Ba4S3O (P-43m)

This crystal was derived from BaO (F-43m) by replacing 75% of the O by S in an ordered pattern.

Method
We optimised the atoms and lattice with plane-wave PBEsol in Quantum ESPRESSO, keeping the symmetry. For comparison we relaxed it with the hybrid HSE06 (VASP) and the machine-learned potential MACE-MPA-0.

Computing times, on virtual CPUs of a shared AMD EPYC server
Method | k-points | One run
PBEsol (Quantum ESPRESSO) | 4×4×4 | 2.3 min on 2 CPUs
r2SCAN (VASP) | 4×4×4 | not given
DD-r2SCANH (VASP) | 2×2×2 | not given
HSE06 (VASP) | 3×3×3 | not given
MACE-MPA-0 | n/a | under 1 s on 1 CPU
One run is the wall time to compute the 8-atom cell from scratch, at fixed geometry with those k-points, plus any analysis of its bands, orbitals and charges, which differs between methods. One run of DD-r2SCANH (VASP) leaves out the run for its permittivity. Semilocal runs correct the energies, forces and stresses of HSE06 (VASP) for a coarse k-mesh, and a single run's time leaves them out.

The formation energy's elemental references include the S8 molecule. The HSE06 k-mesh is coarse, which can put its gap about 0.05 eV off.

Structure
The crystal is cubic (P-43m). Its primitive cell in extended XYZ format, in Å:
8
Lattice="0 0 6.6581 6.6581 0 0 0 6.6581 0" pbc="T T T"
O 4.994 4.994 4.994
S 1.665 1.665 4.994
S 4.994 1.665 1.665
S 1.665 4.994 1.665
Ba 6.492 6.492 6.492
Ba 3.495 3.495 6.492
Ba 6.492 3.495 3.495
Ba 3.495 6.492 3.495

Ba has 1 O at 2.60 and 3 S at 2.99 Å.

Stability
At 0 K, PBEsol finds no imaginary vibration at the zone centre. Its PBEsol energy of mixing from BaO and BaS in the F-43m structure is +25 meV/atom.

Properties
Property | PBEsol | HSE06 | MACE-MPA-0
Band gap (eV) | 2.31 | 3.38 | n/a
Formation energy (eV/atom) | −2.000 | −2.143 | −1.974
Volume per atom (Å³) | 36.89 | 37.78 | 39.12
Bulk modulus (GPa) | 35 | n/a | 38
Harmonic-mean electron mass (m_e) | n/a | 0.406 | n/a
Shear modulus (GPa) | 4 | n/a | 8

In PBEsol the gap is direct in this ordered cell; the valence edge is mainly S p and O p. The hybrid DD-r2SCANH in the program VASP disagrees on the band gap, giving 4.28 eV.